Computed properties of NbMoSn4 (I4/mcm)

The starting structure is a calculated one from the Alexandria database (agm005920446).

Our DFT code relaxed the cell in r2SCAN, with our DFT code's soft PAW datasets, plane waves to 500 eV, Gaussian smearing of 0.1 eV. That geometry also served for LDA+SOC (GPAW). A copy was also relaxed with PBEsol (our DFT code) and the machine-learned potential SevenNet-l3i5.

Computing times, on virtual CPUs of a shared AMD EPYC server
Method | k-points | One run
r2SCAN (our DFT code) | 7×7×7 | 1.8 min on 1 CPU
r2SCAN (VASP) | 7×7×7 | not given
PBEsol (our DFT code) | 7×7×7 | 72 s on 1 CPU
LDA+SOC (GPAW) | 7×7×7 | not given
OFR2 (VASP) | 7×7×7 | not given
LAK (VASP) | 7×7×7 | not given
HSE06 (our DFT code) | 7×7×7 | 74 s on 16 CPUs
HISS (our DFT code) | 7×7×7 | 71 s on 16 CPUs
SevenNet-l3i5 | n/a | under 1 s on 1 CPU
One run is the wall time to compute the 12-atom cell from scratch, at fixed geometry with those k-points, plus any analysis of its bands, orbitals and charges, which differs between methods.

The density of states is a broadened average over interpolated bands, and can be 20% or more from the value at the Fermi level itself. The k-mesh alone can make changes of about 3% in the density of states, so its trend here is hardly resolved.

The crystal is tetragonal, I4/mcm (No. 140), with a = 6.833 Å, c = 11.223 Å. Its sites are Nb 4c (0, 0, 0); Mo 4a (0, 0, 1/4); Sn 16l (0.346, 0.154, 0.1343).

At 0 K, PBEsol finds no imaginary vibration at the zone centre. In r2SCAN it is unstable against its elements.

Method | Formation energy (eV/atom) | Bulk modulus (GPa) | Density of states within 0.4 eV of E_F (states/eV per atom) | Shear modulus (GPa)
r2SCAN | 0.032 | n/a | 0.56 | n/a
PBEsol | −0.062 | 118 | 0.59 | 68
LDA+SOC | n/a | n/a | 0.61 | n/a
SevenNet-l3i5 | −0.015 | 92 | n/a | 23